V4InGaC2 (P-6m2)

The starting structure is a calculated one, made by putting other elements into a structure from the Materials Project or the Crystallography Open Database and relaxing it with the learned potential PET-OMat.

How was it computed?
r2SCAN: meta-GGA DFT, gave the structure
HSE06: hybrid DFT, relaxed for itself

Computing times, on virtual CPUs of a shared Intel Xeon server
Method | k-points | One run
r2SCAN | 14×14×3 | 84 s on 1 CPU
r2SCAN+D3(BJ)-ATM | 14×14×3 | 53 s on 1 CPU
HSE06 | 11×11×3 | 74 s on 4 CPUs
HSE03 | 11×11×3 | 67 s on 4 CPUs
One run is the wall time to compute the 8-atom cell from scratch, at fixed geometry with those k-points, plus any analysis of its bands, orbitals and charges, which differs between methods.

The formation energy's elemental references include diamond-cubic C. The resistivity is only the part that phonons cause in a perfect, ordered crystal, by the Boltzmann equation with harmonic phonons and no thermal expansion. In tests, half of 74 compounds measured 1.1 to 2 times r2SCAN's value, or 1.2 to 2.1 times PBEsol's, in part from their defects. A quarter measured more, carbides often several times as much, and a few about a third less than was computed. The mean over directions is the inverse of the mean conductivity, and is near a polycrystal's value. HSE06 tends to make a metal's bands too wide and its moments too large, so a GGA is often nearer to measurement.

Where are the atoms?
The crystal is hexagonal (P-6m2). Its primitive cell in JSON:
{"lattice_angstrom": [[2.9651, 0.0, 0.0], [-1.4826, 2.5679, 0.0], [0.0, 0.0, 13.1459]], "species": ["C", "C", "V", "V", "V", "V", "Ga", "In"], "fractional": [[0.6667, 0.3333, 0.2593], [0.6667, 0.3333, 0.7407], [0.0, 0.0, 0.3416], [0.0, 0.0, 0.6584], [0.3333, 0.6667, 0.1786], [0.3333, 0.6667, 0.8214], [0.3333, 0.6667, 0.5], [0.0, 0.0, 0.0]]}

What is known of its stability?
At 0 K, r2SCAN finds no imaginary vibration in a supercell of 400 atoms.

What does the calculation predict?
Method | Formation energy (eV/atom) | Volume per atom (Å³) | Resistivity from phonons at 300 K (mean over directions), in μΩ cm
r2SCAN | −0.535 | 12.51 | 27.9
HSE06 | −0.546 | 12.29 | n/a

It has no band gap in r2SCAN, and the states at the Fermi level are mainly V d. It has none in HSE06 or HSE03 either.